Monoclinic Rb2K2AgAuP2 from first principles

Rb2K2AgAuP2 was derived from RbKAgP (Ama2) by making a 1 + 1 superlattice of Ag and Au (100) planes (on the ordered crystal's own axes).

Method
Structure relaxed by HSE06 in the program VASP. Also run on that structure: SCAN (GPAW). Relaxed separately: r2SCAN (VASP) and the machine-learned potential PET-OMat-S.

Computing times, on virtual CPUs of a shared Intel Xeon server
Method | k-points | One run
HSE06 (VASP) | 3×3×3 | not given
r2SCAN (VASP) | 4×4×4 | not given
SCAN (GPAW) | 4×4×4 | 3.6 min on 8 CPUs
TASK (GPAW) | 4×4×4 | 2.6 min on 8 CPUs
PBE0 (VASP) | 2×2×2 | not given
PET-OMat-S | n/a | under 1 s on 1 CPU
One run is the wall time to compute the 8-atom cell from scratch, at fixed geometry with those k-points, plus any analysis of its bands, orbitals and charges, which differs between methods. Semilocal runs correct the energies, forces and stresses of HSE06 (VASP) for a coarse k-mesh, and a single run's time leaves them out.

The formation energy's elemental references include orthorhombic P. The HSE06 k-mesh is coarse, which can put its gap about 0.05 eV off.

Properties
Property | Method and value
Band gap (eV) | HSE06 gives 1.70, r2SCAN gives 1.32, SCAN gives 1.29
Formation energy (eV/atom) | HSE06 gives −0.422, r2SCAN gives −0.505, PET-OMat-S gives −0.414
Volume per atom (Å³) | HSE06 gives 30.19, r2SCAN gives 29.63, PET-OMat-S gives 30.88
Bulk modulus (GPa) | PET-OMat-S gives 20
Harmonic-mean electron mass (m_e) | HSE06 gives 0.370, r2SCAN gives 0.366

PBE0 typically makes a semiconductor's gap 0.5 eV too wide. The hybrid PBE0 in the program VASP disagrees on the band gap, giving 2.36 eV.

Stability
At 0 K, PET-OMat-S finds no imaginary vibration in a supercell of 64 atoms.

Structure
The crystal is monoclinic (C2). Its primitive cell in POSCAR format:
Rb2K2AgAuP2
1.0
-0.0148 -0.0192 6.1879
6.3626 -0.0372 -0.0151
-1.6528 6.1443 -0.0151
P K Rb Au Ag
2 2 2 1 1
Direct
0.2467 0.5743 0.911
0.7533 0.089 0.4257
0.2457 0.7999 0.4852
0.7543 0.5148 0.2001
0.2483 0.1411 0.1422
0.7517 0.8578 0.8589
0 0.3271 0.6729
0.5 0.3279 0.6721